Relaxed structures: Ga2AsSb

In Ga2AsSb, every Ga atom was replaced by B, Al or In. Each began in the structure of Ga2AsSb, and the atoms and the lattice relaxed within its symmetry.

B2AsSb (Pmm2), relaxed in r2SCAN:
{"group": "Pmm2", "cell": {"a": 3.548, "b": 3.548, "c": 15.096}, "sites": [["As", "1b", 0, 0.5, 0.254], ["As", "1b", 0, 0.5, 0.9205], ["As", "1c", 0.5, 0, 0.4089], ["B", "1a", 0, 0, 0.3314], ["B", "1a", 0, 0, 0.6647], ["B", "1a", 0, 0, 0.9973], ["B", "1d", 0.5, 0.5, 0.1773], ["B", "1d", 0.5, 0.5, 0.4855], ["B", "1d", 0.5, 0.5, 0.8438], ["Sb", "1b", 0, 0.5, 0.5757], ["Sb", "1c", 0.5, 0, 0.0873], ["Sb", "1c", 0.5, 0, 0.7537]]}

B2AsSb (Pmm2), relaxed in PBEsol:
{"group": "Pmm2", "cell": {"a": 3.532, "b": 3.532, "c": 15.029}, "sites": [["As", "1b", 0, 0.5, 0.5913], ["As", "1c", 0.5, 0, 0.0794], ["As", "1c", 0.5, 0, 0.7459], ["B", "1a", 0, 0, 0.0028], ["B", "1a", 0, 0, 0.3354], ["B", "1a", 0, 0, 0.6686], ["B", "1d", 0.5, 0.5, 0.1559], ["B", "1d", 0.5, 0.5, 0.5148], ["B", "1d", 0.5, 0.5, 0.8224], ["Sb", "1b", 0, 0.5, 0.2462], ["Sb", "1b", 0, 0.5, 0.9127], ["Sb", "1c", 0.5, 0, 0.4245]]}

Al2AsSb (Pmm2), relaxed in r2SCAN:
{"group": "Pmm2", "cell": {"a": 4.195, "b": 4.195, "c": 17.753}, "sites": [["Al", "1a", 0, 0, 0.0017], ["Al", "1a", 0, 0, 0.3357], ["Al", "1a", 0, 0, 0.6689], ["Al", "1d", 0.5, 0.5, 0.1559], ["Al", "1d", 0.5, 0.5, 0.5155], ["Al", "1d", 0.5, 0.5, 0.8222], ["As", "1b", 0, 0.5, 0.5925], ["As", "1c", 0.5, 0, 0.0789], ["As", "1c", 0.5, 0, 0.7452], ["Sb", "1b", 0, 0.5, 0.2458], ["Sb", "1b", 0, 0.5, 0.912], ["Sb", "1c", 0.5, 0, 0.4256]]}

Al2AsSb (Pmm2), relaxed in PBEsol:
{"group": "Pmm2", "cell": {"a": 4.189, "b": 4.189, "c": 17.696}, "sites": [["Al", "1a", 0, 0, 0.0018], ["Al", "1a", 0, 0, 0.3357], ["Al", "1a", 0, 0, 0.6689], ["Al", "1d", 0.5, 0.5, 0.1559], ["Al", "1d", 0.5, 0.5, 0.5156], ["Al", "1d", 0.5, 0.5, 0.8222], ["As", "1b", 0, 0.5, 0.5925], ["As", "1c", 0.5, 0, 0.0789], ["As", "1c", 0.5, 0, 0.7452], ["Sb", "1b", 0, 0.5, 0.2458], ["Sb", "1b", 0, 0.5, 0.912], ["Sb", "1c", 0.5, 0, 0.4256]]}

In2AsSb (Pmm2), relaxed in r2SCAN:
{"group": "Pmm2", "cell": {"a": 4.485, "b": 4.485, "c": 18.961}, "sites": [["As", "1b", 0, 0.5, 0.5914], ["As", "1c", 0.5, 0, 0.0794], ["As", "1c", 0.5, 0, 0.7459], ["In", "1a", 0, 0, 0.0015], ["In", "1a", 0, 0, 0.3355], ["In", "1a", 0, 0, 0.6686], ["In", "1d", 0.5, 0.5, 0.1571], ["In", "1d", 0.5, 0.5, 0.5138], ["In", "1d", 0.5, 0.5, 0.8235], ["Sb", "1b", 0, 0.5, 0.2464], ["Sb", "1b", 0, 0.5, 0.9125], ["Sb", "1c", 0.5, 0, 0.4245]]}

In2AsSb (Pmm2), relaxed in PBEsol:
{"group": "Pmm2", "cell": {"a": 4.465, "b": 4.465, "c": 18.853}, "sites": [["As", "1b", 0, 0.5, 0.5913], ["As", "1c", 0.5, 0, 0.0794], ["As", "1c", 0.5, 0, 0.7459], ["In", "1a", 0, 0, 0.0016], ["In", "1a", 0, 0, 0.3354], ["In", "1a", 0, 0, 0.6686], ["In", "1d", 0.5, 0.5, 0.1571], ["In", "1d", 0.5, 0.5, 0.5137], ["In", "1d", 0.5, 0.5, 0.8235], ["Sb", "1b", 0, 0.5, 0.2464], ["Sb", "1b", 0, 0.5, 0.9126], ["Sb", "1c", 0.5, 0, 0.4244]]}

Al2AsSb (Pmm2), held on the lattice of Ga2AsSb, relaxed in r2SCAN:
{"group": "Pmm2", "cell": {"a": 4.179, "b": 4.18, "c": 17.664}, "sites": [["Al", "1a", 0, 0, 0.0018], ["Al", "1a", 0, 0, 0.3357], ["Al", "1a", 0, 0, 0.6689], ["Al", "1d", 0.5, 0.5, 0.1558], ["Al", "1d", 0.5, 0.5, 0.5157], ["Al", "1d", 0.5, 0.5, 0.8221], ["As", "1b", 0, 0.5, 0.5925], ["As", "1c", 0.5, 0, 0.0788], ["As", "1c", 0.5, 0, 0.7452], ["Sb", "1b", 0, 0.5, 0.2458], ["Sb", "1b", 0, 0.5, 0.912], ["Sb", "1c", 0.5, 0, 0.4257]]}

Al2AsSb (Pmm2), held on the lattice of Ga2AsSb, relaxed in PBEsol:
{"group": "Pmm2", "cell": {"a": 4.171, "b": 4.171, "c": 17.614}, "sites": [["Al", "1a", 0, 0, 0.0018], ["Al", "1a", 0, 0, 0.3357], ["Al", "1a", 0, 0, 0.6689], ["Al", "1d", 0.5, 0.5, 0.1558], ["Al", "1d", 0.5, 0.5, 0.5157], ["Al", "1d", 0.5, 0.5, 0.8221], ["As", "1b", 0, 0.5, 0.5926], ["As", "1c", 0.5, 0, 0.0788], ["As", "1c", 0.5, 0, 0.7452], ["Sb", "1b", 0, 0.5, 0.2458], ["Sb", "1b", 0, 0.5, 0.912], ["Sb", "1c", 0.5, 0, 0.4257]]}
